Relaxed structures: TaNb2BiO10

In TaNb2BiO10 at 8 GPa, every Nb atom was replaced by P, As or Sb. Each began in the structure of TaNb2BiO10, and the atoms and the lattice relaxed at 8 GPa within its symmetry.

TaNb2BiO10 (Cm), at 8 GPa, relaxed in r2SCAN (VASP):
{"group": "Cm", "cell": {"a": 7.582, "b": 7.406, "c": 7.351, "beta": 120.63}, "sites": [["Bi", "2a", 0.4814, 0.5, 0.221], ["Nb", "2a", 0.0186, 0.5, 0.7645], ["Nb", "2a", 0.023, 0, 0.7698], ["O", "2a", 0.1732, 0.5, 0.1015], ["O", "2a", 0.1813, 0, 0.1027], ["O", "2a", 0.3095, 0.5, 0.8728], ["O", "2a", 0.3204, 0, 0.8943], ["O", "2a", 0.4686, 0, 0.4861], ["O", "2a", 0.4983, 0.5, 0.5077], ["O", "4b", 0.0713, 0.2596, 0.2851], ["O", "4b", 0.4536, 0.2504, 0.7452], ["Ta", "2a", 0.4758, 0, 0.2188]]}

TaP2BiO10 (Cm), at 8 GPa, relaxed in r2SCAN (VASP):
{"group": "Cm", "cell": {"a": 8.282, "b": 6.724, "c": 6.555, "beta": 123.06}, "sites": [["Bi", "2a", 0.4705, 0.5, 0.2121], ["O", "2a", 0.1234, 0.5, 0.046], ["O", "2a", "1/6", 0, 0.0734], ["O", "2a", 0.2679, 0.5, 0.8079], ["O", "2a", 0.2853, 0, 0.833], ["O", "2a", 0.4087, 0, 0.4935], ["O", "2a", 0.417, 0.5, 0.5029], ["O", "4b", 0.0314, 0.2429, 0.7831], ["O", "4b", 0.0998, 0.2761, 0.3557], ["P", "2a", 0.0657, 0.5, 0.7689], ["P", "2a", 0.0758, 0, 0.7778], ["Ta", "2a", 0.4566, 0, 0.2069]]}

TaP2BiO10 (Cm), at 8 GPa, relaxed in PBEsol (VASP) (doubtful: it relaxed to a cell whose proportions differ from the given one's by over 8%):
{"group": "Cm", "cell": {"a": 8.237, "b": 6.72, "c": 6.572, "beta": 122.9}, "sites": [["Bi", "2a", 0.4686, 0.5, 0.214], ["O", "2a", 0.1244, 0.5, 0.0472], ["O", "2a", 0.1656, 0, 0.0731], ["O", "2a", 0.2718, 0.5, 0.8097], ["O", "2a", 0.2864, 0, 0.8329], ["O", "2a", 0.4084, 0, 0.4898], ["O", "2a", 0.4121, 0.5, 0.5057], ["O", "4b", 0.0308, 0.2457, 0.7821], ["O", "4b", 0.1019, 0.2772, 0.3555], ["P", "2a", 0.066, 0.5, 0.7675], ["P", "2a", 0.0747, 0, 0.7792], ["Ta", "2a", 0.4565, 0, 0.2056]]}

TaAs2BiO10 (Fmm2), at 8 GPa, relaxed in r2SCAN (VASP):
{"group": "Fmm2", "cell": {"a": 7.142, "b": 7.172, "c": 12.297}, "sites": [["As", "8d", 0.2393, 0, 0.2225], ["Bi", "4a", 0, 0, 0.959], ["O", "4a", 0, 0, 0.2316], ["O", "4a", 0, 0, 0.6786], ["O", "8b", 0.25, 0.25, 0.2079], ["O", "8c", 0, 0.2229, 0.4444], ["O", "8d", 0.2338, 0, 0.0688], ["O", "8d", 0.2341, 0, 0.8642], ["Ta", "4a", 0, 0, 0.5155]]}

TaAs2BiO10 (Fmm2), at 8 GPa, relaxed in PBEsol (VASP):
{"group": "Fmm2", "cell": {"a": 7.215, "b": 7.238, "c": 12.034}, "sites": [["As", "8c", 0, 0.2419, 0.9884], ["Bi", "4a", 0, 0, 0.2425], ["O", "4a", 0, 0, 0.0129], ["O", "4a", 0, 0, 0.5344], ["O", "8b", 0.25, 0.25, 0.0011], ["O", "8c", 0, 0.243, 0.3428], ["O", "8c", 0, 0.2471, 0.1446], ["O", "8d", 0.2275, 0, 0.7754], ["Ta", "4a", 0, 0, 0.7054]]}

TaSb2BiO10 (Cm), at 8 GPa, relaxed in r2SCAN (VASP):
{"group": "Cm", "cell": {"a": 7.608, "b": 7.551, "c": 6.91, "beta": 114.27}, "sites": [["Bi", "2a", 0.4575, 0.5, 0.2249], ["O", "2a", 0.1611, 0.5, 0.0984], ["O", "2a", 0.1783, 0, 0.1032], ["O", "2a", 0.3322, 0, 0.8711], ["O", "2a", 0.3329, 0.5, 0.8678], ["O", "2a", 0.3869, 0.5, 0.4825], ["O", "2a", 0.4184, 0, 0.4785], ["O", "4b", 0.0276, 0.2561, 0.2645], ["O", "4b", 0.0626, 0.25, 0.7813], ["Sb", "2a", 0.0473, 0, 0.7806], ["Sb", "2a", 0.0483, 0.5, 0.781], ["Ta", "2a", 0.4565, 0, 0.2205]]}

TaSb2BiO10 (Cm), at 8 GPa, relaxed in PBEsol (VASP):
{"group": "Cm", "cell": {"a": 7.622, "b": 7.548, "c": 6.872, "beta": 113.77}, "sites": [["Bi", "2a", 0.4555, 0.5, 0.2271], ["O", "2a", 0.1592, 0.5, 0.0986], ["O", "2a", 0.1769, 0, 0.1038], ["O", "2a", 0.335, 0.5, 0.8715], ["O", "2a", 0.3352, 0, 0.8771], ["O", "2a", 0.3768, 0.5, 0.4824], ["O", "2a", 0.4056, 0, 0.4762], ["O", "4b", 0.0277, 0.257, 0.2678], ["O", "4b", 0.0754, 0.2499, 0.7738], ["Sb", "2a", 0.0474, 0, 0.7799], ["Sb", "2a", 0.0481, 0.5, 0.7792], ["Ta", "2a", 0.454, 0, 0.2208]]}
